Monoclinic Y6Bi3TeSe2 from first principles

The starting structure is a calculated one from the Alexandria database (agm004628219).

How was it computed?
Structure relaxed by r2SCAN in our DFT code. Also run on that structure: the hybrid HSE06 (our DFT code). Relaxed separately: PBEsol (our DFT code) and the machine-learned potential PET-OMat-S.

Computing times, on virtual CPUs of a shared AMD EPYC server
Method | k-points | One run
r2SCAN (our DFT code) | 5×5×4 | 95 s on 1 CPU
r2SCAN (VASP) | 5×5×4 | not given
PBEsol (our DFT code) | 5×5×4 | 65 s on 1 CPU
r2SCAN+SOC (our DFT code) | 5×5×4 | 64 s on 4 CPUs
HSE06 (our DFT code) | 5×5×4 | 93 s on 8 CPUs
PET-OMat-S | n/a | under 1 s on 1 CPU
One run is the wall time to compute the 12-atom cell from scratch, at fixed geometry with those k-points, plus any analysis of its bands, orbitals and charges, which differs between methods.

HSE06 tends to make a metal's bands too wide and its moments too large, so a GGA is often nearer to measurement. The density of states is a broadened average over interpolated bands, and can be 20% or more from the value at the Fermi level itself.

What does the calculation predict?
Property | Method and value
Formation energy (eV/atom) | r2SCAN gives −1.487, PBEsol gives −1.317, PET-OMat-S gives −1.243
Volume per atom (Å³) | r2SCAN gives 28.57, PBEsol gives 27.46, PET-OMat-S gives 28.75
Bulk modulus (GPa) | PBEsol gives 68, PET-OMat-S gives 59
Density of states within 0.4 eV of E_F (states/eV per atom) | r2SCAN gives 0.42, HSE06 gives 0.37, PBEsol gives 0.42
Shear modulus (GPa) | PBEsol gives 38, PET-OMat-S gives 30
Debye temperature from elasticity (K) | PBEsol gives 250, PET-OMat-S gives 225

It has no band gap in r2SCAN, and the states at the Fermi level are mainly Y d. It has none in HSE06 either.

What is known of its stability?
At 0 K, PBEsol finds no imaginary vibration at the zone centre.

Where are the atoms?
data_Y6Bi3TeSe2
_symmetry_space_group_name_H-M 'C2/m'
_symmetry_Int_Tables_number 12
_cell_length_a 7.515
_cell_length_b 12.969
_cell_length_c 7.468
_cell_angle_alpha 90
_cell_angle_beta 109.59
_cell_angle_gamma 90
loop_
_atom_site_label
_atom_site_fract_x
_atom_site_fract_y
_atom_site_fract_z
Se1 0 0.1681 0.5
Y1 0.2309 0 0.7331
Y2 0.2466 0.1731 0.2593
Te1 0 0.5 0.5
Bi1 0 0 0
Bi2 0 0.339 0